Relaxed structures: BaLaTe2

In BaLaTe2, a fraction x of the Te atoms was replaced by S. Every composition used one cell of 8 atoms with 4 of these sites, and the atoms and the lattice relaxed.

BaLaTe2 (C2/m), relaxed in r2SCAN (our DFT code):
{"group": "C2/m", "cell": {"a": 8.184, "b": 4.728, "c": 8.386, "beta": 109.02}, "sites": [["Ba", "2a", 0, 0, 0], ["La", "2d", 0, 0.5, 0.5], ["Te", "4i", 0.2433, 0, 0.73]]}

BaLaTe2 (C2/m), relaxed in PBEsol (our DFT code):
{"group": "C2/m", "cell": {"a": 8.038, "b": 4.645, "c": 8.253, "beta": 108.99}, "sites": [["Ba", "2a", 0, 0, 0], ["La", "2d", 0, 0.5, 0.5], ["Te", "4i", 0.2434, 0, 0.7303]]}

BaLaTe2 (C2/m), relaxed in vdW-DF3-opt2 (Quantum ESPRESSO):
{"group": "C2/m", "cell": {"a": 8.101, "b": 4.682, "c": 8.324, "beta": 108.97}, "sites": [["Ba", "2a", 0, 0, 0], ["La", "2d", 0, 0.5, 0.5], ["Te", "4i", 0.2435, 0, 0.7304]]}

BaLaTe2 (C2/m), relaxed in r2SCAN+SOC (our DFT code):
{"group": "C2/m", "cell": {"a": 8.185, "b": 4.728, "c": 8.384, "beta": 109.02}, "sites": [["Ba", "2a", 0, 0, 0], ["La", "2d", 0, 0.5, 0.5], ["Te", "4i", 0.2434, 0, 0.7301]]}

BaLaTe2 (C2/m), relaxed in HSE06 (our DFT code):
{"group": "C2/m", "cell": {"a": 8.125, "b": 4.698, "c": 8.372, "beta": 108.93}, "sites": [["Ba", "2a", 0, 0, 0], ["La", "2d", 0, 0.5, 0.5], ["Te", "4i", 0.2435, 0, 0.7304]]}

BaLaTe2 (C2/m), relaxed in HSEsol (our DFT code):
{"group": "C2/m", "cell": {"a": 8.036, "b": 4.648, "c": 8.29, "beta": 108.92}, "sites": [["Ba", "2a", 0, 0, 0], ["La", "2d", 0, 0.5, 0.5], ["Te", "4i", 0.2437, 0, 0.7309]]}

Ba2La2Te3S (Cm), relaxed in PBEsol (our DFT code):
{"group": "Cm", "cell": {"a": 15.494, "b": 4.518, "c": 7.89, "beta": 100.01}, "sites": [["Ba", "2a", 0.4886, 0.5, 0.0137], ["Ba", "2a", 0.4973, 0, 0.4811], ["La", "2a", 0.2546, 0, 0.7726], ["La", "2a", 0.2609, 0.5, 0.2334], ["S", "2a", 0.3619, 0, 0.1213], ["Te", "2a", 0.1269, 0.5, 0.877], ["Te", "2a", 0.1433, 0, 0.3795], ["Te", "2a", 0.3666, 0.5, 0.6215]]}

BaLaTeS (C2/m), relaxed in PBEsol (our DFT code):
{"group": "C2/m", "cell": {"a": 15.068, "b": 4.413, "c": 7.721, "beta": 100.09}, "sites": [["Ba", "4i", 0.2405, 0.5, 0.7811], ["La", "2b", 0, 0.5, 0], ["La", "2c", 0, 0, 0.5], ["S", "4i", 0.1046, 0, 0.8707], ["Te", "4i", 0.1257, 0.5, 0.3733]]}

BaLaTeS (C2/m), relaxed in vdW-DF3-opt2 (Quantum ESPRESSO):
{"group": "C2/m", "cell": {"a": 15.2, "b": 4.45, "c": 7.778, "beta": 100.04}, "sites": [["Ba", "4i", 0.2405, 0.5, 0.7811], ["La", "2b", 0, 0.5, 0], ["La", "2c", 0, 0, 0.5], ["S", "4i", 0.1045, 0, 0.8707], ["Te", "4i", 0.1254, 0.5, 0.3731]]}

BaLaTeS (C2/m), relaxed in r2SCAN+SOC (our DFT code):
{"group": "C2/m", "cell": {"a": 15.309, "b": 4.492, "c": 7.842, "beta": 99.94}, "sites": [["Ba", "4i", 0.2405, 0, 0.2795], ["La", "2b", 0, 0.5, 0], ["La", "2c", 0, 0, 0.5], ["S", "4i", 0.1052, 0.5, 0.3712], ["Te", "4i", 0.1247, 0, 0.8724]]}

BaLaTeS (C2/m), relaxed in HSE06 (our DFT code):
{"group": "C2/m", "cell": {"a": 15.279, "b": 4.466, "c": 7.8, "beta": 99.9}, "sites": [["Ba", "4i", 0.2406, 0, 0.2789], ["La", "2b", 0, 0.5, 0], ["La", "2c", 0, 0, 0.5], ["S", "4i", 0.1053, 0.5, 0.3713], ["Te", "4i", 0.1249, 0, 0.8724]]}

BaLaTeS (C2/m), relaxed in HSEsol (our DFT code):
{"group": "C2/m", "cell": {"a": 15.13, "b": 4.42, "c": 7.717, "beta": 99.94}, "sites": [["Ba", "4i", 0.2407, 0.5, 0.7803], ["La", "2b", 0, 0.5, 0], ["La", "2c", 0, 0, 0.5], ["S", "4i", 0.1053, 0, 0.8712], ["Te", "4i", 0.1256, 0.5, 0.373]]}

Ba2La2TeS3 (Cm), relaxed in PBEsol (our DFT code):
{"group": "Cm", "cell": {"a": 14.758, "b": 4.321, "c": 7.525, "beta": 99.83}, "sites": [["Ba", "2a", 0.4881, 0.5, 0.0117], ["Ba", "2a", 0.4977, 0, 0.4827], ["La", "2a", 0.2536, 0.5, 0.2673], ["La", "2a", 0.2609, 0, 0.7373], ["S", "2a", 0.1399, 0, 0.3809], ["S", "2a", 0.3569, 0, 0.1217], ["S", "2a", 0.3698, 0.5, 0.6205], ["Te", "2a", 0.1332, 0.5, 0.8777]]}

BaLaS2 (C2/m), relaxed in r2SCAN (our DFT code):
{"group": "C2/m", "cell": {"a": 7.434, "b": 4.296, "c": 7.609, "beta": 109.03}, "sites": [["Ba", "2a", 0, 0, 0], ["La", "2d", 0, 0.5, 0.5], ["S", "4i", 0.2419, 0, 0.7256]]}

BaLaS2 (C2/m), relaxed in PBEsol (our DFT code):
{"group": "C2/m", "cell": {"a": 7.324, "b": 4.232, "c": 7.498, "beta": 109.04}, "sites": [["Ba", "2a", 0, 0, 0], ["La", "2d", 0, 0.5, 0.5], ["S", "4i", 0.242, 0, 0.7258]]}

BaLaS2 (C2/m), relaxed in r2SCAN+SOC (our DFT code):
{"group": "C2/m", "cell": {"a": 7.433, "b": 4.295, "c": 7.609, "beta": 109.03}, "sites": [["Ba", "2a", 0, 0, 0], ["La", "2d", 0, 0.5, 0.5], ["S", "4i", 0.2419, 0, 0.7257]]}

BaLaS2 (C2/m), relaxed in HSE06 (our DFT code):
{"group": "C2/m", "cell": {"a": 7.393, "b": 4.272, "c": 7.592, "beta": 108.97}, "sites": [["Ba", "2a", 0, 0, 0], ["La", "2d", 0, 0.5, 0.5], ["S", "4i", 0.2422, 0, 0.7262]]}
